Relaxed structures: Mo2SSeTe2

In Mo2SSeTe2, every Mo atom was replaced by V or Sn. Each began in the structure of Mo2SSeTe2, and the atoms and the lattice relaxed within its symmetry.

Sn2SSeTe2 (Cm), held on the lattice of Mo2SSeTe2, relaxed in rVV10:
{"group": "Cm", "cell": {"a": 27.716, "b": 3.44, "c": 5.938, "beta": 100.92}, "sites": [["S", "2a", 0.0599, 0, 0.6655], ["S", "2a", 0.3099, 0.5, 0.1547], ["Se", "2a", 0.2925, 0, 0.6633], ["Se", "2a", 0.4414, 0.5, 0.3263], ["Sn", "2a", 0.109, 0.5, 0.9496], ["Sn", "2a", 0.1324, 0, 0.4293], ["Sn", "2a", 0.3628, 0.5, 0.5565], ["Sn", "2a", 0.3744, 0, 0.039], ["Te", "2a", 0.0258, 0.5, 0.209], ["Te", "2a", 0.2018, 0, 0.8765], ["Te", "2a", 0.2226, 0.5, 0.3535], ["Te", "2a", 0.4673, 0, 0.7769]]}
